Crystal record: Cs2ZnCl4F (P4/mmm)

Cs2ZnCl4F was derived from Cs2ZnF5 (P4/mmm) by replacing 80% of the F by Cl in an ordered pattern.

How was it computed?
VASP relaxed the cell in r2SCAN, with PBE PAW potentials (F, Cl, Zn, Cs_sv), a 520 eV cutoff, Gaussian smearing of 0.1 eV. A copy was also relaxed with PBEsol (VASP) and the machine-learned potential SevenNet-l3i5.

Computing times, on virtual CPUs of a shared Intel Xeon server
Method | k-points | One run
r2SCAN (VASP) | 6×6×9 | not given
r2SCAN (GPAW) | 6×6×9 | 3.9 min on 8 CPUs
PBEsol (VASP) | 6×6×9 | not given
TM (VASP) | 6×6×9 | not given
SevenNet-l3i5 | n/a | under 1 s on 1 CPU
One run is the wall time to compute the 8-atom cell from scratch, at fixed geometry with those k-points, plus any analysis of its bands, orbitals and charges, which differs between methods.

A machine-learned potential finds that this structure, once disturbed, distorts and gains at least 37 meV per atom. The density of states is a broadened average over interpolated bands, and can be 20% or more from the value at the Fermi level itself.

What does the calculation predict?
Method | Formation energy (eV/atom) | Volume per atom (Å³) | Bulk modulus (GPa) | Density of states within 0.4 eV of E_F (states/eV per atom)
r2SCAN | −1.747 | 31.21 | n/a | 1.59
PBEsol | −1.564 | 29.42 | n/a | 1.42
SevenNet-l3i5 | −1.601 | 32.35 | 14 | n/a

It has no band gap in r2SCAN, and the states at the Fermi level are mainly Cl p and F p. Local-orbital LDA in the program SIESTA has no result, as it relaxes the crystal to another structure. The hybrid HSE06 in the program VASP has no result, as it failed a test of convergence.

What is known of its stability?
At 0 K, SevenNet-l3i5 finds it unstable, with imaginary vibration at the zone centre (down to 46i cm⁻¹).

Where are the atoms?
The crystal is tetragonal (P4/mmm). Its primitive cell in extended XYZ format, in Å:
8
Lattice="-7.6145 0 0 0 -7.6145 0 0 0 4.3069" pbc="T T T"
F 0 0 2.153
Cl -1.685 -1.685 0
Cl -5.93 -5.93 0
Cl -5.93 -1.685 0
Cl -1.685 -5.93 0
Zn 0 0 0
Cs 0 -3.807 2.153
Cs -3.807 0 2.153